Relaxed structures: Li2ClBr

One point defect at a time was put into Li2ClBr: Cl vacancy; Br-on-Cl antisite; Br vacancy. The perfect cell has 32 atoms. Its lattice was held, and the atoms relaxed.

Li2ClBr (P-4m2), relaxed in r2SCAN (VASP):
{"group": "P-4m2", "cell": {"a": 3.996, "c": 5.616}, "sites": [["Br", "1a", 0, 0, 0], ["Cl", "1c", 0.5, 0.5, 0.5], ["Li", "2g", 0, 0.5, 0.2689]]}

Li2ClBr (P-4m2), relaxed in PBEsol (VASP):
{"group": "P-4m2", "cell": {"a": 3.986, "c": 5.592}, "sites": [["Br", "1a", 0, 0, 0], ["Cl", "1c", 0.5, 0.5, 0.5], ["Li", "2g", 0, 0.5, 0.2695]]}

A neutral Cl vacancy in Li2ClBr (P-4m2), 32-atom cell, spin-polarized, relaxed in r2SCAN (VASP):
{"group": "I-42m", "cell": {"a": 11.303, "c": 11.232}, "sites": [["Br", "16j", 0.0008, 0.249, 0.2529], ["Cl", "2a", 0, 0, 0], ["Cl", "4c", 0, 0.5, 0], ["Cl", "8i", 0.2485, 0.2485, 0.9993], ["Li", "8i", 0.1236, 0.1236, 0.39], ["Li", "8i", 0.124, 0.124, 0.8822], ["Li", "16j", 0.1245, 0.3738, 0.1153]]}

A neutral Cl vacancy in Li2ClBr (P-4m2), 32-atom cell, spin-polarized, relaxed in PBEsol (VASP):
{"group": "I-42m", "cell": {"a": 11.274, "c": 11.185}, "sites": [["Br", "16j", 0.001, 0.2488, 0.2526], ["Cl", "2a", 0, 0, 0], ["Cl", "4c", 0, 0.5, 0], ["Cl", "8i", 0.249, 0.249, 0.9993], ["Li", "8i", 0.1233, 0.1233, 0.3898], ["Li", "8i", 0.1242, 0.1242, 0.8826], ["Li", "16j", 0.1248, 0.3743, 0.1153]]}

A neutral Br-on-Cl antisite in Li2ClBr (P-4m2), 32-atom cell, relaxed in r2SCAN (VASP):
{"group": "I-42m", "cell": {"a": 11.303, "c": 11.232}, "sites": [["Br", "2b", 0, 0, 0.5], ["Br", "16j", 0.0005, 0.2516, 0.7519], ["Cl", "2a", 0, 0, 0], ["Cl", "4c", 0, 0.5, 0], ["Cl", "8i", 0.2483, 0.2483, 0.0007], ["Li", "8i", 0.1242, 0.1242, 0.8848], ["Li", "8i", 0.1316, 0.1316, 0.3783], ["Li", "16j", 0.1239, 0.3752, 0.6151]]}

A neutral Br-on-Cl antisite in Li2ClBr (P-4m2), 32-atom cell, relaxed in PBEsol (VASP):
{"group": "I-42m", "cell": {"a": 11.274, "c": 11.185}, "sites": [["Br", "2b", 0, 0, 0.5], ["Br", "16j", 0.0004, 0.2518, 0.752], ["Cl", "2a", 0, 0, 0], ["Cl", "4c", 0, 0.5, 0], ["Cl", "8i", 0.2481, 0.2481, 0.0002], ["Li", "8i", 0.1239, 0.1239, 0.8845], ["Li", "8i", 0.1317, 0.1317, 0.3781], ["Li", "16j", 0.1241, 0.3746, 0.6142]]}

A neutral Br vacancy in Li2ClBr (P-4m2), 32-atom cell, spin-polarized, relaxed in r2SCAN (VASP):
{"group": "I-42m", "cell": {"a": 11.303, "c": 11.232}, "sites": [["Br", "2b", 0, 0, 0.5], ["Br", "4c", 0, 0.5, 0], ["Br", "8i", 0.2457, 0.2457, 0.9994], ["Cl", "16j", 0.0003, 0.2473, 0.7515], ["Li", "8i", 0.1149, 0.1149, 0.8734], ["Li", "8i", 0.1267, 0.1267, 0.3668], ["Li", "16j", 0.1254, 0.3741, 0.6362]]}

A neutral Br vacancy in Li2ClBr (P-4m2), 32-atom cell, spin-polarized, relaxed in PBEsol (VASP):
{"group": "I-42m", "cell": {"a": 11.274, "c": 11.185}, "sites": [["Br", "2b", 0, 0, 0.5], ["Br", "4c", 0, 0.5, 0], ["Br", "8i", 0.2458, 0.2458, 0.9989], ["Cl", "16j", 0.0006, 0.2474, 0.7516], ["Li", "8i", 0.1153, 0.1153, 0.8727], ["Li", "8i", 0.1265, 0.1265, 0.3662], ["Li", "16j", 0.1257, 0.3742, 0.6358]]}
